Crystal record: Au2InSnSb2 (R3m)

The starting structure is that of AuIn2 (Fm-3m), with 1/2 of the In replaced by Sb and 1/4 of the In replaced by Sn in one ordered arrangement.

The geometry is from PBE (VASP, 450 eV cutoff) under symmetry constraints. Values from the machine-learned potential MACE-MPA-0 follow a separate relaxation.

Computing times, on virtual CPUs of a shared server
Method | k-points | One run
PBE (VASP) | 9×9×9 | 5 min on 1 CPU
MACE-MPA-0 | n/a | under 1 s on 1 CPU
One run is the wall time to compute the 6-atom cell from scratch, at fixed geometry with those k-points, plus any analysis of its bands, orbitals and charges, which differs between methods.

The density of states is a broadened average over interpolated bands, and can be 20% or more from the value at the Fermi level itself.

Trigonal, R3m (No. 160, hexagonal axes), with a = 4.909 Å, c = 22.662 Å
In 3a (0, 0, 0.8731)
Sn 3a (0, 0, 0.6261)
Sb 3a (0, 0, 0.1296), 3a (0, 0, 0.3714)
Au 3a (0, 0, 0.0000), 3a (0, 0, 0.4997)

At 0 K, MACE-MPA-0 finds almost no stiffness against one strain.

Property | PBE | MACE-MPA-0
Formation energy (eV/atom) | −0.074 | −0.078
Volume per atom (Å³) | 26.28 | 26.26
Density of states at E_F (states/eV per atom) | 0.44 | n/a

It has no band gap in PBE.